Relaxed structures: Zr6BiSb

In Zr6BiSb, one Sb atom in 8 was replaced by Al or Sn. All runs used one cell of 64 atoms, in which the atoms and the lattice relaxed.

Zr6BiSb (Pm-3), relaxed in r2SCAN+D3(BJ):
{"group": "Pm-3", "cell": {"a": 5.616}, "sites": [["Bi", "1a", 0, 0, 0], ["Sb", "1b", 0.5, 0.5, 0.5], ["Zr", "6g", 0, 0.2522, 0.5]]}

Al substituting for Sb in Zr6BiSb (Pm-3), 1 in 8, relaxed in r2SCAN:
{"group": "Pm-3", "cell": {"a": 11.295}, "sites": [["Al", "1a", 0, 0, 0], ["Bi", "8i", 0.2503, 0.2503, 0.2503], ["Sb", "1b", 0.5, 0.5, 0.5], ["Sb", "3c", 0, 0.5, 0.5], ["Sb", "3d", 0, 0, 0.5], ["Zr", "12j", 0, 0.1214, 0.2489], ["Zr", "12j", 0, 0.3749, 0.2491], ["Zr", "12k", 0.1235, 0.2499, 0.5], ["Zr", "12k", 0.25, 0.5, 0.3754]]}

Al substituting for Sb in Zr6BiSb (Pm-3), 1 in 8, relaxed in PBEsol:
{"group": "Pm-3", "cell": {"a": 11.161}, "sites": [["Al", "1a", 0, 0, 0], ["Bi", "8i", 0.2503, 0.2503, 0.2503], ["Sb", "1b", 0.5, 0.5, 0.5], ["Sb", "3c", 0, 0.5, 0.5], ["Sb", "3d", 0, 0, 0.5], ["Zr", "12j", 0, 0.1215, 0.2491], ["Zr", "12j", 0, 0.3752, 0.249], ["Zr", "12k", 0.1234, 0.2496, 0.5], ["Zr", "12k", 0.2503, 0.5, 0.3757]]}

Al substituting for Sb in Zr6BiSb (Pm-3), 1 in 8, relaxed in r2SCAN+D3(BJ):
{"group": "Pm-3", "cell": {"a": 11.224}, "sites": [["Al", "1a", 0, 0, 0], ["Bi", "8i", 0.2503, 0.2503, 0.2503], ["Sb", "1b", 0.5, 0.5, 0.5], ["Sb", "3c", 0, 0.5, 0.5], ["Sb", "3d", 0, 0, 0.5], ["Zr", "12j", 0, 0.1212, 0.249], ["Zr", "12j", 0, 0.3749, 0.2491], ["Zr", "12k", 0.1235, 0.2498, 0.5], ["Zr", "12k", 0.25, 0.5, 0.3755]]}

Al substituting for Sb in Zr6BiSb (Pm-3), 1 in 8, relaxed in HSE06 (doubtful: the cells may differ in a second way, such as a distortion that only some of them made, so their differences needn't come from the stated change):
{"group": "Pm-3", "cell": {"a": 11.285}, "sites": [["Al", "1a", 0, 0, 0], ["Bi", "8i", 0.2503, 0.2503, 0.2503], ["Sb", "1b", 0.5, 0.5, 0.5], ["Sb", "3c", 0, 0.5, 0.5], ["Sb", "3d", 0, 0, 0.5], ["Zr", "12j", 0, 0.1221, 0.2562], ["Zr", "12j", 0, 0.375, 0.2418], ["Zr", "12k", 0.1238, 0.2422, 0.5], ["Zr", "12k", 0.2574, 0.5, 0.3746]]}

Sn substituting for Sb in Zr6BiSb (Pm-3), 1 in 8, relaxed in r2SCAN:
{"group": "Pm-3", "cell": {"a": 11.306}, "sites": [["Bi", "8i", 0.2501, 0.2501, 0.2501], ["Sb", "1b", 0.5, 0.5, 0.5], ["Sb", "3c", 0, 0.5, 0.5], ["Sb", "3d", 0, 0, 0.5], ["Sn", "1a", 0, 0, 0], ["Zr", "12j", 0, 0.1232, 0.2534], ["Zr", "12j", 0, 0.3756, 0.2477], ["Zr", "12k", 0.1237, 0.2487, 0.5], ["Zr", "12k", 0.2513, 0.5, 0.3758]]}

Sn substituting for Sb in Zr6BiSb (Pm-3), 1 in 8, relaxed in PBEsol:
{"group": "Pm-3", "cell": {"a": 11.172}, "sites": [["Bi", "8i", 0.2501, 0.2501, 0.2501], ["Sb", "1b", 0.5, 0.5, 0.5], ["Sb", "3c", 0, 0.5, 0.5], ["Sb", "3d", 0, 0, 0.5], ["Sn", "1a", 0, 0, 0], ["Zr", "12j", 0, 0.1232, 0.2524], ["Zr", "12j", 0, 0.3759, 0.2486], ["Zr", "12k", 0.1236, 0.2496, 0.5], ["Zr", "12k", 0.2505, 0.5, 0.376]]}

Sn substituting for Sb in Zr6BiSb (Pm-3), 1 in 8, relaxed in r2SCAN+D3(BJ):
{"group": "Pm-3", "cell": {"a": 11.236}, "sites": [["Bi", "8i", 0.2501, 0.2501, 0.2501], ["Sb", "1b", 0.5, 0.5, 0.5], ["Sb", "3c", 0, 0.5, 0.5], ["Sb", "3d", 0, 0, 0.5], ["Sn", "1a", 0, 0, 0], ["Zr", "12j", 0, 0.1231, 0.2534], ["Zr", "12j", 0, 0.3756, 0.2477], ["Zr", "12k", 0.1238, 0.2487, 0.5], ["Zr", "12k", 0.2513, 0.5, 0.3759]]}

Sn substituting for Sb in Zr6BiSb (Pm-3), 1 in 8, relaxed in HSE06 (doubtful: the cells may differ in a second way, such as a distortion that only some of them made, so their differences needn't come from the stated change):
{"group": "Pm-3", "cell": {"a": 11.289}, "sites": [["Bi", "8i", 0.2501, 0.2501, 0.2501], ["Sb", "1b", 0.5, 0.5, 0.5], ["Sb", "3c", 0, 0.5, 0.5], ["Sb", "3d", 0, 0, 0.5], ["Sn", "1a", 0, 0, 0], ["Zr", "12j", 0, 0.1236, 0.2587], ["Zr", "12j", 0, 0.3754, 0.2417], ["Zr", "12k", 0.1241, 0.2422, 0.5], ["Zr", "12k", 0.2578, 0.5, 0.3752]]}
